Relaxed structures: Sn2GeSi5

One point defect at a time was put into Sn2GeSi5: Sn vacancy (next to 4 Si); Si-on-Ge antisite; Sn-on-Ge antisite. The perfect cell has 32 atoms. Its lattice was held, and the atoms relaxed.

A neutral Sn vacancy (next to 4 Si) in Sn2GeSi5 (Amm2), 32-atom cell, relaxed in r2SCAN (VASP) (doubtful: the cell, or its vacuum, may be too small for this result):
{"group": "Imm2", "cell": {"a": 8.14, "b": 16.184, "c": 11.525}, "sites": [["Ge", "2a", 0, 0, 0.2598], ["Ge", "2b", 0, 0.5, 0.2417], ["Ge", "4d", 0, 0.2499, 0.243], ["Si", "4c", 0.1489, 0, 0.0831], ["Si", "4c", 0.2433, 0.5, 0.1261], ["Si", "4d", 0, 0.1386, 0.8748], ["Si", "4d", 0, 0.4076, 0.891], ["Si", "8e", 0.2257, 0.1291, 0.9997], ["Si", "8e", 0.2322, 0.378, 0.0109], ["Si", "8e", 0.2344, 0.2488, 0.1191], ["Sn", "2a", 0, 0, 0.7566], ["Sn", "4d", 0, 0.1281, 0.3893], ["Sn", "4d", 0, 0.2725, 0.7457], ["Sn", "4d", 0, 0.3758, 0.3833]]}

A neutral Sn vacancy (next to 4 Si) in Sn2GeSi5 (Amm2), 32-atom cell, relaxed in PBEsol (VASP) (doubtful: the cell, or its vacuum, may be too small for this result):
{"group": "Imm2", "cell": {"a": 8.125, "b": 16.143, "c": 11.497}, "sites": [["Ge", "2a", 0, 0, 0.2596], ["Ge", "2b", 0, 0.5, 0.2409], ["Ge", "4d", 0, 0.2498, 0.2428], ["Si", "4c", 0.1493, 0, 0.0817], ["Si", "4c", 0.2447, 0.5, 0.1264], ["Si", "4d", 0, 0.1395, 0.8746], ["Si", "4d", 0, 0.4103, 0.8904], ["Si", "8e", 0.2262, 0.1296, 0.9995], ["Si", "8e", 0.2315, 0.3781, 0.0108], ["Si", "8e", 0.2353, 0.2491, 0.1194], ["Sn", "2a", 0, 0, 0.7586], ["Sn", "4d", 0, 0.1283, 0.3903], ["Sn", "4d", 0, 0.2742, 0.7464], ["Sn", "4d", 0, 0.3758, 0.3833]]}

A neutral Si-on-Ge antisite in Sn2GeSi5 (Amm2), 32-atom cell, relaxed in r2SCAN (VASP):
{"group": "Imm2", "cell": {"a": 8.14, "b": 16.184, "c": 11.525}, "sites": [["Ge", "2a", 0, 0, 0.2369], ["Ge", "4d", 0, 0.2497, 0.237], ["Si", "2b", 0, 0.5, 0.2364], ["Si", "4c", 0.2371, 0.5, 0.1199], ["Si", "4c", 0.2404, 0, 0.1179], ["Si", "4d", 0, 0.125, 0.8882], ["Si", "4d", 0, 0.3749, 0.8883], ["Si", "8e", 0.2368, 0.3751, 0.0062], ["Si", "8e", 0.2381, 0.1248, 0.0049], ["Si", "8e", 0.2404, 0.2497, 0.1179], ["Sn", "2a", 0, 0, 0.7506], ["Sn", "2b", 0, 0.5, 0.7506], ["Sn", "4d", 0, 0.1248, 0.378], ["Sn", "4d", 0, 0.25, 0.7505], ["Sn", "4d", 0, 0.3765, 0.3749]]}

A neutral Si-on-Ge antisite in Sn2GeSi5 (Amm2), 32-atom cell, relaxed in PBEsol (VASP):
{"group": "Imm2", "cell": {"a": 8.125, "b": 16.143, "c": 11.497}, "sites": [["Ge", "2a", 0, 0, 0.2368], ["Ge", "4d", 0, 0.2497, 0.2369], ["Si", "2b", 0, 0.5, 0.2363], ["Si", "4c", 0.2376, 0.5, 0.1198], ["Si", "4c", 0.2408, 0, 0.1179], ["Si", "4d", 0, 0.125, 0.8882], ["Si", "4d", 0, 0.3749, 0.8883], ["Si", "8e", 0.2371, 0.3751, 0.0063], ["Si", "8e", 0.2385, 0.1248, 0.0049], ["Si", "8e", 0.2408, 0.2497, 0.1179], ["Sn", "2a", 0, 0, 0.7505], ["Sn", "2b", 0, 0.5, 0.7505], ["Sn", "4d", 0, 0.1248, 0.3782], ["Sn", "4d", 0, 0.25, 0.7504], ["Sn", "4d", 0, 0.3766, 0.3749]]}

A neutral Sn-on-Ge antisite in Sn2GeSi5 (Amm2), 32-atom cell, relaxed in r2SCAN (VASP):
{"group": "Imm2", "cell": {"a": 8.14, "b": 16.184, "c": 11.525}, "sites": [["Ge", "2a", 0, 0, 0.2367], ["Ge", "4d", 0, 0.2515, 0.2368], ["Si", "4c", 0.2398, 0, 0.1186], ["Si", "4c", 0.2476, 0, 0.6106], ["Si", "4d", 0, 0.1253, 0.8884], ["Si", "4d", 0, 0.3751, 0.8878], ["Si", "8e", 0.2348, 0.1261, 0.0085], ["Si", "8e", 0.2395, 0.2514, 0.119], ["Si", "8e", 0.2401, 0.3743, 0.0025], ["Sn", "2a", 0, 0, 0.7507], ["Sn", "2b", 0, 0.5, 0.2382], ["Sn", "2b", 0, 0.5, 0.7502], ["Sn", "4d", 0, 0.126, 0.3731], ["Sn", "4d", 0, 0.25, 0.7504], ["Sn", "4d", 0, 0.3696, 0.3866]]}

A neutral Sn-on-Ge antisite in Sn2GeSi5 (Amm2), 32-atom cell, relaxed in PBEsol (VASP):
{"group": "Imm2", "cell": {"a": 8.125, "b": 16.143, "c": 11.497}, "sites": [["Ge", "2a", 0, 0, 0.2366], ["Ge", "4d", 0, 0.2518, 0.2367], ["Si", "4c", 0.2401, 0, 0.1186], ["Si", "4c", 0.2471, 0, 0.6105], ["Si", "4d", 0, 0.1254, 0.8882], ["Si", "4d", 0, 0.3752, 0.8879], ["Si", "8e", 0.2348, 0.1261, 0.0086], ["Si", "8e", 0.2399, 0.2515, 0.1189], ["Si", "8e", 0.2406, 0.3743, 0.0024], ["Sn", "2a", 0, 0, 0.7508], ["Sn", "2b", 0, 0.5, 0.238], ["Sn", "2b", 0, 0.5, 0.75], ["Sn", "4d", 0, 0.1262, 0.373], ["Sn", "4d", 0, 0.2501, 0.7503], ["Sn", "4d", 0, 0.3697, 0.3871]]}
